YBiMn2O6 (R3)

The starting structure is that of CdBiO3 (R3), with Cd replaced by Mn, and the Bi on one of its sites replaced by Y.

VASP relaxed the atoms and the lattice in PBE+U, with PBE PAW potentials (O, Mn_pv, Y_sv, Bi), a 520 eV cutoff, Gaussian smearing of 0.05 eV, U = 3.9 eV on Mn d and 5×5×5 k-points along the computed cell's own vectors. r2SCAN was run once at that geometry, with no U, from the same starting spins. The spins are collinear and spin–orbit coupling is left out, so no moment has an orbital part. An atom's moment is the part within a sphere round it, so the atoms' moments needn't add up to the cell's. In a test, such moments on V to Ni lay typically 0.2 to 0.4 μB from measured ordered moments. In a test, a search of spin orders like the one below ended with antiparallel spins for three in four known antiferromagnets, and with parallel ones for seven in eight ferromagnets.

Computing times, on virtual CPUs of a shared server
Method | k-points | Work | Runs | Total CPU time
PBE+U (VASP) | 5×5×5 | 1 cell of 10 atoms, relaxed | 5 | 74 min
r2SCAN (VASP) | 5×5×5 | 1 cell of 10 atoms, fixed geometry | 1 | 13 min
A total includes any relaxation, mostly from another method's geometry, and further runs for band edges, spin states, other properties or references, whose cells and meshes can differ.

The PBE+U formation energy is against the pure elements, each relaxed by the same method but with no U on Mn. It includes the fitted corrections of Wang et al. (2021) that the Materials Project uses: −0.687 eV for each O and −1.668 eV for each Mn. In a test on known compounds, such values lay typically 0.05 eV per atom from measured enthalpies, and over 0.18 in one case of ten. It doesn't show whether the crystal is stable against other compounds.

Property | Method and value
Net spin moment of the 10-atom cell | PBE+U gives 8.00 μB, r2SCAN gives 8.00 μB
Formation energy | PBE+U gives −2.302 eV/atom
Volume | PBE+U gives 13.15 Å³ per atom

In PBE+U the state given has parallel spins, and a gap at the computed k-points. Its spins started with sizes of 5 μB on Mn. The crystal was first relaxed from a start with parallel spins, and two other patterns of signs were then tried at that geometry. The first state is the one given. The nearest other had antiparallel spins that cancel, and lay 14 meV per atom of Mn above it. An order that wasn't tried may lie lower. The relaxation kept the symmetry of the atoms and their starting spins. Any distortions of under 0.02 Å were then averaged out.

The crystal is trigonal (R3). Its 10-atom cell in JSON:
{"lattice_angstrom": [[2.7797, 1.6049, 4.9141], [-2.7797, 1.6049, 4.9141], [0.0, -3.2097, 4.9141]], "species": ["O", "O", "O", "O", "O", "O", "Mn", "Mn", "Y", "Bi"], "fractional": [[0.4468, 0.0867, 0.7023], [0.7023, 0.4468, 0.0867], [0.0867, 0.7023, 0.4468], [0.9748, 0.2744, 0.5255], [0.2744, 0.5255, 0.9748], [0.5255, 0.9748, 0.2744], [0.3451, 0.3451, 0.3451], [0.6487, 0.6487, 0.6487], [0.1333, 0.1333, 0.1333], [0.8636, 0.8636, 0.8636]]}

Spin moments in μB, in the same order of atoms:
PBE+U: −0.03 −0.03 −0.03 −0.07 −0.07 −0.07 3.43 4.56 0.05 0.03
r2SCAN: 0.02 0.02 0.02 −0.02 −0.02 −0.02 3.19 4.43 0.06 0.04